TaPdAg (I4mm)

This crystal was derived from ZrPdAg (I4mm) by replacing Zr by Ta.

How was it computed?
Structure relaxed by r2SCAN in the program VASP. Also run on that structure: RPA@r2SCAN (VASP). Relaxed separately: PBEsol (VASP) and the machine-learned potential MACE-MPA-0.

Computing times, on virtual CPUs of a shared AMD EPYC server
Method | k-points | One run
r2SCAN (VASP) | 10×10×10 | not given
r2SCAN (GPAW) | 10×10×10 | 2.5 min on 8 CPUs
PBEsol (VASP) | 10×10×10 | not given
rMS-RPBEl (VASP) | 10×10×10 | not given
rSCAN (VASP) | 10×10×10 | not given
HSE06 (VASP) | 10×10×10 | not given
RPA@r2SCAN (VASP) | n/a | not given
MACE-MPA-0 | n/a | under 1 s on 1 CPU
PBEsol+DMFT (w2dynamics) | 18×18×18 | not given
One run is the wall time to compute the 3-atom cell from scratch, at fixed geometry with those k-points, plus any analysis of its bands, orbitals and charges, which differs between methods. HSE06 (VASP) takes its exact exchange from every second k-point along each axis. The RPA's time for a cell covers about twenty starts of its program, on the primitive cell and several k-meshes, which count as one run. DMFT's k-points and times are for primitive cells, which can have fewer atoms, and one run covers its bands and all the iterations of its loop.

A machine-learned potential finds that this structure, once disturbed, distorts and gains at least 66 meV per atom. The RPA's numerical error is about 5 meV per atom in a crystal with a clear gap and 15 in one without, or at times three times that, so it doesn't resolve smaller differences.

What does the calculation predict?
Method | Formation energy (eV/atom) | Volume per atom (Å³) | Highest TO phonon at Γ (cm⁻¹)
r2SCAN | 0.025 | 16.42 | n/a
PBEsol | −0.032 | 16.06 | 198
RPA@r2SCAN | −0.010 | n/a | n/a
MACE-MPA-0 | −0.011 | 16.64 | 187

It has no band gap in r2SCAN. The force field EAM has no result, as its cell changes shape by over a third as it relaxes. Dynamical mean-field theory (PBEsol+DMFT in w2dynamics; U = 5.1 eV and J = 0.7 eV on Pd d) describes the paramagnet at 600 K. Such results depend on U and J. The paramagnet is a Fermi liquid. It has a mass enhancement of 1.0 and no large unscreened d moment.

What is known of its stability?
At 0 K, r2SCAN finds it unstable against strain. In r2SCAN it is unstable against its elements.

Where are the atoms?
The crystal is tetragonal (I4mm). Its primitive cell in extended XYZ format, in Å:
3
Lattice="0 -3.3753 0 -3.3753 0 0 1.6876 -1.6876 -4.3238" pbc="T T T"
Ta -1.688 -1.688 -4.301
Pd -1.688 -1.688 -1.369
Ag 0 -3.375 -2.789